Relaxed structures: CdZn4Se5

The amount of As in CdZn4Se5 was varied, by putting it in place of one Se atom (site 2 of 5) in cells of 30 and 10 atoms. In each cell the atoms and the lattice relaxed.

As substituting for Se (site 2 of 5) in CdZn4Se5 (R3m), 6.67% As, relaxed in PBE (VASP):
30
Lattice="-6.1684 -3.5614 -0.0032 6.1705 -3.5649 0.0016 2.0627 1.1909 16.8759" pbc="T T T"
Cd -2.057 -3.57 0.06
Cd 2.051 -3.561 0.061
Cd 0.003 0.001 0.063
Se -2.056 -3.567 2.711
Se 2.054 -3.562 2.713
Se 0.005 0.003 2.715
Zn 0 -4.75 3.536
Zn 2.057 -1.19 3.538
Zn -2.057 -1.188 3.57
Se 0.006 -4.749 6.015
As -2.051 -1.184 5.997
Se 2.061 -1.185 6.017
Zn 4.116 -2.436 6.764
Zn -4.058 -2.343 6.76
Zn -0.049 -2.344 6.762
Se -4.113 -2.375 9.276
Se 0.014 -2.376 9.279
Se 4.12 -2.365 9.281
Zn -2.05 -3.551 10.06
Zn 2.07 -3.565 10.062
Zn -0.003 -0.002 10.061
Se -2.05 -3.559 12.555
Se 2.063 -3.561 12.556
Se 0.005 0.003 12.556
Zn 0.005 -4.748 13.342
Zn -2.053 -1.185 13.344
Zn 2.062 -1.186 13.343
Se 0.008 -4.752 15.816
Se -2.046 -1.181 15.817
Se 2.059 -1.182 15.818

As substituting for Se (site 2 of 5) in CdZn4Se5 (R3m), 20% As, relaxed in PBE (VASP):
10
Lattice="4.077 0 0 -2.0385 -3.5308 0 0 2.3539 -17.147" pbc="T T T"
Cd 2.039 -1.177 -17.079
Se 2.039 -1.177 -14.442
Zn 2.039 1.177 -13.554
As 2.039 1.177 -11.105
Zn 0 0 -10.198
Se 0 0 -7.697
Zn 2.039 -1.177 -6.881
Se 2.039 -1.177 -4.388
Zn 0 -2.354 -3.577
Se 0 -2.354 -1.102
